Relaxed structures: Ga2Al2N3As

In Ga2Al2N3As, every As atom was replaced by P or Sb. Each began in the structure of Ga2Al2N3As, and the atoms and the lattice relaxed within its symmetry.

Ga2Al2N3P (Pm), relaxed in PBEsol (VASP):
{"group": "Pm", "cell": {"a": 5.396, "b": 3.31, "c": 5.785, "beta": 90.06}, "sites": [["Al", "1b", 0.4876, 0.5, 0.1674], ["Al", "1b", 0.9761, 0.5, 0.8738], ["Ga", "1a", 0.5519, 0, 0.6686], ["Ga", "1a", 0.9831, 0, 0.298], ["N", "1a", 0.614, 0, 0.3153], ["N", "1b", 0.1274, 0.5, 0.1616], ["N", "1b", 0.6297, 0.5, 0.856], ["P", "1a", 0.1303, 0, 0.6592]]}

Ga2Al2N3Sb (Pm), relaxed in PBEsol (VASP):
{"group": "Pm", "cell": {"a": 5.176, "b": 3.25, "c": 7.317, "beta": 91.62}, "sites": [["Al", "1b", 0.4945, 0.5, 0.8421], ["Al", "1b", 0.9856, 0.5, 0.0879], ["Ga", "1a", 0.5817, 0, 0.2413], ["Ga", "1a", 0.9655, 0, 0.7443], ["N", "1a", 0.6083, 0, 0.7524], ["N", "1b", 0.1246, 0.5, 0.8554], ["N", "1b", 0.6252, 0.5, 0.0935], ["Sb", "1a", 0.1147, 0, 0.383]]}

Ga2Al2N3Sb (Pm), held on the lattice of Ga2Al2N3As, relaxed in PBEsol (VASP):
{"group": "Pm", "cell": {"a": 5.454, "b": 3.33, "c": 5.885, "beta": 90.02}, "sites": [["Al", "1b", 0.4775, 0.5, 0.1659], ["Al", "1b", 0.9513, 0.5, 0.9048], ["Ga", "1a", 0.6077, 0, 0.6684], ["Ga", "1a", 0.9636, 0, 0.274], ["N", "1a", 0.6064, 0, 0.3015], ["N", "1b", 0.1247, 0.5, 0.1685], ["N", "1b", 0.6197, 0.5, 0.8661], ["Sb", "1a", 0.1491, 0, 0.6508]]}
